Crystal record: Ca6Te2Se3 (C2/m)

Ca6Te2Se3 was modelled from Ca6S5 (C2/m) by replacing 60% of the S by Se in an ordered pattern, then replacing S by Te.

We optimised the atoms and lattice with plane-wave HSE06 in our DFT code, keeping the symmetry. For comparison we relaxed it with r2SCAN (our DFT code), the machine-learned potential MACE-MPA-0 and MS0 (VASP).

Computing times, on virtual CPUs of a shared AMD EPYC server
Method | k-points | One run
HSE06 (our DFT code) | 4×4×4 | 90 s on 4 CPUs
r2SCAN (our DFT code) | 4×4×4 | 97 s on 1 CPU
MS0 (VASP) | 4×4×4 | not given
mBJ (VASP) | 4×4×4 | not given
N12-SX (VASP) | 3×3×2 | not given
MACE-MPA-0 | n/a | under 1 s on 1 CPU
One run is the wall time to compute the 11-atom cell from scratch, at fixed geometry with those k-points, plus any analysis of its bands, orbitals and charges, which differs between methods.

Spin-orbit coupling is left out of the properties listed below, though the crystal holds Te. MS0 is the first meta-GGA “made simple”. MS0 typically makes a semiconductor's gap 0.6 eV too narrow.

data_Ca6Te2Se3
_symmetry_space_group_name_H-M 'C2/m'
_symmetry_Int_Tables_number 12
_cell_length_a 7.478
_cell_length_b 12.828
_cell_length_c 7.432
_cell_angle_alpha 90
_cell_angle_beta 109.97
_cell_angle_gamma 90
loop_
_atom_site_label
_atom_site_fract_x
_atom_site_fract_y
_atom_site_fract_z
Se1 0 0 0
Te1 0 0.332 0
Se2 0 0.1681 0.5
Ca1 0.2325 0 0.744
Ca2 0.2525 0.1591 0.2653

Ca has 3 Se at 2.97 to 3.03 and 2 Te at 3.11 to 3.14 Å.

At 0 K, HSE06 finds no imaginary vibration at the zone centre.

Property | HSE06 | r2SCAN | MACE-MPA-0 | MS0
Band gap (eV) | 0.90 | 0.54 | n/a | 0.87
Formation energy (eV/atom) | −1.811 | −1.898 | −1.639 | −1.764
Volume per atom (Å³) | 30.46 | 30.41 | 30.62 | 30.99
Bulk modulus (GPa) | n/a | n/a | 29 | n/a
Harmonic-mean hole mass (m_e) | n/a | n/a | n/a | 1.80
Shear modulus (GPa) | n/a | n/a | 15 | n/a

In HSE06 the gap is indirect. Local-orbital LDA in the program CP2K disagrees on the band gap, giving 0.14 eV. PBEsol in our DFT code disagrees on the band gap, giving 0.18 eV.